Relaxed structures: SrSi

In SrSi, every Si atom was replaced by Pd or Pb. Each began in the structure of SrSi, and the atoms and the lattice relaxed within its symmetry.

SrSi (Cmcm), relaxed in PBE (VASP):
{"group": "Cmcm", "cell": {"a": 4.816, "b": 11.398, "c": 4.048}, "sites": [["Si", "4c", 0, 0.0639, 0.75], ["Sr", "4c", 0, 0.3605, 0.75]]}

SrPd (Cmcm), relaxed in PBE (VASP):
{"group": "Cmcm", "cell": {"a": 4.285, "b": 11.401, "c": 4.558}, "sites": [["Pd", "4c", 0, 0.0711, 0.25], ["Sr", "4c", 0, 0.3609, 0.25]]}

SrPb (Cmcm), relaxed in PBE (VASP):
{"group": "Cmcm", "cell": {"a": 5.131, "b": 12.407, "c": 4.703}, "sites": [["Pb", "4c", 0, 0.0847, 0.75], ["Sr", "4c", 0, 0.3666, 0.75]]}
